Crystal record: Sc3AgZn8 (P3m1)

Sc3AgZn8 was derived from ScZn2 (P63/mmc) by replacing 25% of the Sc by Ag in an ordered pattern.

We optimised the atoms and lattice with plane-wave r2SCAN in our DFT code, keeping the symmetry. For comparison we relaxed it with the hybrid HSE06 (our DFT code), PBEsol (our DFT code) and the machine-learned potential PET-OMat-S.

Computing times, on virtual CPUs of a shared Intel Xeon server
Method | k-points | One run
r2SCAN (our DFT code) | 7×7×4 | 2.9 min on 1 CPU
PBEsol (our DFT code) | 7×7×4 | 83 s on 1 CPU
r2SCAN+SOC (our DFT code) | 7×7×4 | 4.2 min on 2 CPUs
r2SCAN-L (VASP) | 7×7×4 | not given
HSE06 (our DFT code) | 7×7×4 | 3.4 min on 8 CPUs
HSE03 (our DFT code) | 7×7×4 | 2.7 min on 8 CPUs
PET-OMat-S | n/a | under 1 s on 1 CPU
One run is the wall time to compute the 12-atom cell from scratch, at fixed geometry with those k-points, plus any analysis of its bands, orbitals and charges, which differs between methods.

HSE06 tends to make a metal's bands too wide and its moments too large, so a GGA is often nearer to measurement. The density of states is a broadened average over interpolated bands, and can be 20% or more from the value at the Fermi level itself.

The crystal is trigonal (P3m1). Its primitive cell in POSCAR format:
Sc3AgZn8
1.0
5.1436 0 0
-2.5718 4.4545 0
0 0 8.4228
Ag Sc Zn
1 3 8
Direct
0.3333 0.6667 0.0675
0.6667 0.3333 0.9426
0.6667 0.3333 0.5634
0.3333 0.6667 0.4332
0 0 0
0 0 0.4934
0.8296 0.6592 0.2506
0.1702 0.3404 0.7494
0.1702 0.8298 0.7494
0.8296 0.1704 0.2506
0.3408 0.1704 0.2506
0.6596 0.8298 0.7494

Method | Formation energy (eV/atom) | Volume per atom (Å³) | Bulk modulus (GPa) | Density of states within 0.4 eV of E_F (states/eV per atom)
r2SCAN | −0.335 | 16.08 | n/a | 0.53
HSE06 | −0.303 | 16.67 | n/a | 0.42
PBEsol | −0.320 | 15.73 | n/a | 0.59
PET-OMat-S | −0.295 | 16.70 | 79 | n/a

It has no band gap in r2SCAN, and the states at the Fermi level are mainly Sc d and Zn p. It has none in HSE06 or HSE03 either.

At 0 K, PET-OMat-S finds no imaginary vibration in a supercell of 48 atoms.